Relaxed structures: Se

The crystal structure of Se at 1 GPa was changed from C2/m to P3121, R-3m or Pmc21. The composition was held, and the atoms and the lattice relaxed at 1 GPa within each structure's symmetry.

Se (P3121), at 1 GPa, relaxed in r2SCAN (VASP):
{"group": "P3_121", "cell": {"a": 4.302, "c": 5.024}, "sites": [["Se", "3a", 0, 0.2278, "2/3"]]}

Se (P3121), at 1 GPa, relaxed in PBE (VASP):
{"group": "P3_121", "cell": {"a": 4.236, "c": 5.098}, "sites": [["Se", "3a", 0, 0.236, "2/3"]]}

Se (Pm-3m), at 1 GPa, relaxed in r2SCAN (VASP):
{"group": "Pm-3m", "cell": {"a": 2.8}, "sites": [["Se", "1b", 0.5, 0.5, 0.5]]}

Se (Pm-3m), at 1 GPa, relaxed in PBE (VASP):
{"group": "Pm-3m", "cell": {"a": 2.816}, "sites": [["Se", "1b", 0.5, 0.5, 0.5]]}

Se (Pbam), at 1 GPa, relaxed in r2SCAN (VASP):
{"group": "Pbam", "cell": {"a": 4.372, "b": 8.531, "c": 2.688}, "sites": [["Se", "4h", 0.1581, 0.8863, 0.5]]}

Se (Pbam), at 1 GPa, relaxed in PBE (VASP):
{"group": "Pbam", "cell": {"a": 4.329, "b": 8.518, "c": 2.708}, "sites": [["Se", "4h", 0.1605, 0.8826, 0.5]]}
